Relaxed structures: Sr2Pt3Zn4In

In Sr2Pt3Zn4In, one Zn atom in 12 (site 1 of 3) was replaced by Al or Ni. All runs used one cell of 30 atoms, in which the atoms and the lattice relaxed.

Sr2Pt3Zn4In (C222), relaxed in r2SCAN:
{"group": "C222", "cell": {"a": 5.945, "b": 5.978, "c": 11.399}, "sites": [["In", "2b", 0, 0.5, 0], ["Pt", "2a", 0, 0, 0], ["Pt", "4k", 0.25, 0.25, 0.6296], ["Sr", "4k", 0.25, 0.25, 0.2628], ["Zn", "2c", 0, 0.5, 0.5], ["Zn", "2d", 0, 0, 0.5], ["Zn", "4k", 0.25, 0.25, 0.8524]]}

Sr2Pt3Zn4In (C222), relaxed in HISS:
{"group": "C222", "cell": {"a": 5.908, "b": 5.979, "c": 11.588}, "sites": [["In", "2b", 0, 0.5, 0], ["Pt", "2a", 0, 0, 0], ["Pt", "4k", 0.25, 0.25, 0.6308], ["Sr", "4k", 0.25, 0.25, 0.2637], ["Zn", "2c", 0, 0.5, 0.5], ["Zn", "2d", 0, 0, 0.5], ["Zn", "4k", 0.25, 0.25, 0.8513]]}

Sr2Pt3Zn4In (C222), relaxed in HSE06:
{"group": "C222", "cell": {"a": 5.931, "b": 5.992, "c": 11.603}, "sites": [["In", "2b", 0, 0.5, 0], ["Pt", "2a", 0, 0, 0], ["Pt", "4k", 0.25, 0.25, 0.6308], ["Sr", "4k", 0.25, 0.25, 0.2639], ["Zn", "2c", 0, 0.5, 0.5], ["Zn", "2d", 0, 0, 0.5], ["Zn", "4k", 0.25, 0.25, 0.8513]]}

Al substituting for Zn (site 1 of 3) in Sr2Pt3Zn4In (C222), 1 in 12, relaxed in r2SCAN:
{"group": "C222", "cell": {"a": 5.96, "b": 17.959, "c": 11.372}, "sites": [["Al", "2c", 0, 0.5, 0.5], ["In", "2b", 0, 0.5, 0], ["In", "4g", 0, 0.1661, 0], ["Pt", "2a", 0, 0, 0], ["Pt", "4g", 0, 0.3331, 0], ["Pt", "4k", 0.25, 0.25, 0.37], ["Pt", "8l", 0.2421, 0.4187, 0.6267], ["Sr", "4k", 0.25, 0.25, 0.7374], ["Sr", "8l", 0.2476, 0.0839, 0.2604], ["Zn", "2d", 0, 0, 0.5], ["Zn", "4h", 0, 0.1661, 0.5], ["Zn", "4h", 0, 0.3321, 0.5], ["Zn", "4k", 0.25, 0.25, 0.1467], ["Zn", "8l", 0.248, 0.4167, 0.852]]}

Al substituting for Zn (site 1 of 3) in Sr2Pt3Zn4In (C222), 1 in 12, relaxed in PBEsol:
{"group": "C222", "cell": {"a": 5.888, "b": 17.76, "c": 11.38}, "sites": [["Al", "2c", 0, 0.5, 0.5], ["In", "2b", 0, 0.5, 0], ["In", "4g", 0, 0.166, 0], ["Pt", "2a", 0, 0, 0], ["Pt", "4g", 0, 0.3332, 0], ["Pt", "4k", 0.25, 0.25, 0.3685], ["Pt", "8l", 0.2425, 0.4184, 0.6282], ["Sr", "4k", 0.25, 0.25, 0.737], ["Sr", "8l", 0.2475, 0.084, 0.2608], ["Zn", "2d", 0, 0, 0.5], ["Zn", "4h", 0, 0.1661, 0.5], ["Zn", "4h", 0, 0.3318, 0.5], ["Zn", "4k", 0.25, 0.25, 0.147], ["Zn", "8l", 0.2479, 0.4167, 0.8515]]}

Al substituting for Zn (site 1 of 3) in Sr2Pt3Zn4In (C222), 1 in 12, relaxed in HSE06:
{"group": "C222", "cell": {"a": 5.952, "b": 18.012, "c": 11.547}, "sites": [["Al", "2c", 0, 0.5, 0.5], ["In", "2b", 0, 0.5, 0], ["In", "4g", 0, 0.1655, 0], ["Pt", "2a", 0, 0, 0], ["Pt", "4g", 0, 0.3334, 0], ["Pt", "4k", 0.25, 0.25, 0.3685], ["Pt", "8l", 0.2401, 0.4191, 0.6268], ["Sr", "4k", 0.25, 0.25, 0.7369], ["Sr", "8l", 0.2471, 0.084, 0.2619], ["Zn", "2d", 0, 0, 0.5], ["Zn", "4h", 0, 0.1661, 0.5], ["Zn", "4h", 0, 0.3316, 0.5], ["Zn", "4k", 0.25, 0.25, 0.1471], ["Zn", "8l", 0.2473, 0.4169, 0.8503]]}

Ni substituting for Zn (site 1 of 3) in Sr2Pt3Zn4In (C222), 1 in 12, relaxed in r2SCAN:
{"group": "C222", "cell": {"a": 5.92, "b": 17.898, "c": 11.369}, "sites": [["In", "2b", 0, 0.5, 0], ["In", "4g", 0, 0.168, 0], ["Ni", "2c", 0, 0.5, 0.5], ["Pt", "2a", 0, 0, 0], ["Pt", "4g", 0, 0.3324, 0], ["Pt", "4k", 0.25, 0.25, 0.3735], ["Pt", "8l", 0.2484, 0.4185, 0.6305], ["Sr", "4k", 0.25, 0.25, 0.732], ["Sr", "8l", 0.2499, 0.4174, 0.2648], ["Zn", "2d", 0, 0, 0.5], ["Zn", "4h", 0, 0.1645, 0.5], ["Zn", "4h", 0, 0.3372, 0.5], ["Zn", "4k", 0.25, 0.25, 0.1506], ["Zn", "8l", 0.2498, 0.0841, 0.852]]}

Ni substituting for Zn (site 1 of 3) in Sr2Pt3Zn4In (C222), 1 in 12, relaxed in HISS:
{"group": "C222", "cell": {"a": 5.87, "b": 17.824, "c": 11.619}, "sites": [["In", "2b", 0, 0.5, 0], ["In", "4g", 0, 0.1684, 0], ["Ni", "2c", 0, 0.5, 0.5], ["Pt", "2a", 0, 0, 0], ["Pt", "4g", 0, 0.3326, 0], ["Pt", "4k", 0.25, 0.25, 0.3725], ["Pt", "8l", 0.2489, 0.082, 0.633], ["Sr", "4k", 0.25, 0.25, 0.7308], ["Sr", "8l", 0.2484, 0.4177, 0.267], ["Zn", "2d", 0, 0, 0.5], ["Zn", "4h", 0, 0.1647, 0.5], ["Zn", "4h", 0, 0.3388, 0.5], ["Zn", "4k", 0.25, 0.25, 0.1526], ["Zn", "8l", 0.2482, 0.0842, 0.8507]]}

Ni substituting for Zn (site 1 of 3) in Sr2Pt3Zn4In (C222), 1 in 12, relaxed in HSE06:
{"group": "C222", "cell": {"a": 5.888, "b": 17.881, "c": 11.631}, "sites": [["In", "2b", 0, 0.5, 0], ["In", "4g", 0, 0.1682, 0], ["Ni", "2c", 0, 0.5, 0.5], ["Pt", "2a", 0, 0, 0], ["Pt", "4g", 0, 0.3326, 0], ["Pt", "4k", 0.25, 0.25, 0.3722], ["Pt", "8l", 0.25, 0.4182, 0.6324], ["Sr", "4k", 0.25, 0.25, 0.7306], ["Sr", "8l", 0.249, 0.4176, 0.2672], ["Zn", "2d", 0, 0, 0.5], ["Zn", "4h", 0, 0.1648, 0.5], ["Zn", "4h", 0, 0.3383, 0.5], ["Zn", "4k", 0.25, 0.25, 0.1524], ["Zn", "8l", 0.2489, 0.0842, 0.8503]]}
